Relaxed structures: NiAl2

Biaxial strain was applied to NiAl2 in the (001) plane. Positive strain is tensile. The atoms and the rest of the lattice relaxed, so that the only stress is the imposed one.

NiAl2 (I4/mmm), unstable to distortion according to a learned potential, relaxed in RPBE (SIESTA):
{"group": "I4/mmm", "cell": {"a": 3.191, "c": 8.012}, "sites": [["Al", "4e", 0, 0, 0.1588], ["Ni", "2b", 0, 0, 0.5]]}

NiAl2 (I4/mmm), -1% biaxial strain in the (001) plane, relaxed in PBEsol (VASP):
{"group": "I4/mmm", "cell": {"a": 3.111, "c": 8.1}, "sites": [["Al", "4e", 0, 0, 0.1562], ["Ni", "2b", 0, 0, 0.5]]}

NiAl2 (I4/mmm), -1% biaxial strain in the (001) plane, relaxed in RPBE (SIESTA):
{"group": "I4/mmm", "cell": {"a": 3.159, "c": 8.097}, "sites": [["Al", "4e", 0, 0, 0.1578], ["Ni", "2b", 0, 0, 0.5]]}

NiAl2 (I4/mmm), -0.5% biaxial strain in the (001) plane, relaxed in PBEsol (VASP):
{"group": "I4/mmm", "cell": {"a": 3.127, "c": 8.036}, "sites": [["Al", "4e", 0, 0, 0.1569], ["Ni", "2b", 0, 0, 0.5]]}

NiAl2 (I4/mmm), -0.5% biaxial strain in the (001) plane, relaxed in RPBE (SIESTA):
{"group": "I4/mmm", "cell": {"a": 3.175, "c": 8.05}, "sites": [["Al", "4e", 0, 0, 0.1583], ["Ni", "2b", 0, 0, 0.5]]}

NiAl2 (I4/mmm), +0.5% biaxial strain in the (001) plane, relaxed in PBEsol (VASP):
{"group": "I4/mmm", "cell": {"a": 3.158, "c": 7.94}, "sites": [["Al", "4e", 0, 0, 0.1581], ["Ni", "2b", 0, 0, 0.5]]}

NiAl2 (I4/mmm), +0.5% biaxial strain in the (001) plane, relaxed in RPBE (SIESTA):
{"group": "I4/mmm", "cell": {"a": 3.207, "c": 7.977}, "sites": [["Al", "4e", 0, 0, 0.1592], ["Ni", "2b", 0, 0, 0.5]]}

NiAl2 (I4/mmm), +1% biaxial strain in the (001) plane, relaxed in PBEsol (VASP):
{"group": "I4/mmm", "cell": {"a": 3.174, "c": 7.904}, "sites": [["Al", "4e", 0, 0, 0.1586], ["Ni", "2b", 0, 0, 0.5]]}

NiAl2 (I4/mmm), +1% biaxial strain in the (001) plane, relaxed in RPBE (SIESTA):
{"group": "I4/mmm", "cell": {"a": 3.223, "c": 7.944}, "sites": [["Al", "4e", 0, 0, 0.1597], ["Ni", "2b", 0, 0, 0.5]]}

NiAl2 (I4/mmm), +1% biaxial strain in the (001) plane, other dimensions held, relaxed in PBEsol (VASP):
{"group": "I4/mmm", "cell": {"a": 3.174, "c": 7.982}, "sites": [["Al", "4e", 0, 0, 0.1579], ["Ni", "2b", 0, 0, 0.5]]}

NiAl2 (I4/mmm), +1% biaxial strain in the (001) plane, other dimensions held, relaxed in RPBE (SIESTA):
{"group": "I4/mmm", "cell": {"a": 3.223, "c": 8.011}, "sites": [["Al", "4e", 0, 0, 0.1592], ["Ni", "2b", 0, 0, 0.5]]}
